Co6ZrNiGe5 (P-6m2)

This crystal was built from Co6ZrSiGe5 (P-6m2; itself made from ZrCo6Ge6 by substitution) by replacing Si by Ni.

Method
PBEsol: plane-wave DFT (GPAW), gave the structure
PET-OMat-S: machine-learned potential, relaxed for itself

Computing times, on virtual CPUs of a shared server
Method | k-points | One run
PBEsol (GPAW) | 7×7×4 | 6.4 min on 8 CPUs
PET-OMat-S | n/a | under 1 s on 1 CPU
One run is the wall time to compute the 13-atom cell from scratch, at fixed geometry with those k-points, plus any analysis of its bands, orbitals and charges, which differs between methods.

The density of states is a broadened average over interpolated bands, and can be 20% or more from the value at the Fermi level itself. The orbitals' densities at the program's own Fermi level add up to more than the PBEsol density of states. Two such values in three are over 10% too low, and some by half. The spins were started parallel, and another order may lie lower.

Structure
data_Co6ZrNiGe5
_symmetry_space_group_name_H-M 'P-6m2'
_symmetry_Int_Tables_number 187
_cell_length_a 4.923
_cell_length_b 4.923
_cell_length_c 7.796
_cell_angle_alpha 90
_cell_angle_beta 90
_cell_angle_gamma 120
loop_
_atom_site_label
_atom_site_fract_x
_atom_site_fract_y
_atom_site_fract_z
Ni1 0.6667 0.3333 0.5
Co1 0.3352 0.1676 0.245
Ge1 0 0 0.5
Ge2 0.3333 0.6667 0.3427
Ge3 0.6667 0.3333 0
Ge4 0 0 0
Zr1 0.3333 0.6667 0

Properties
Formation energy (eV/atom): PBEsol gives −0.297, PET-OMat-S gives −0.237
Spin moment per atom (μB): PBEsol gives 0.07
Volume per atom (Å³): PBEsol gives 12.59, PET-OMat-S gives 13.04
Bulk modulus (GPa): PET-OMat-S gives 171
Density of states within 0.4 eV of E_F (states/eV per atom): PBEsol gives 1.02

It has no band gap in PBEsol, and the states at the Fermi level are mainly Co d.

Stability
At 0 K, PET-OMat-S finds it unstable, with imaginary vibration at the zone centre (down to 77i cm⁻¹).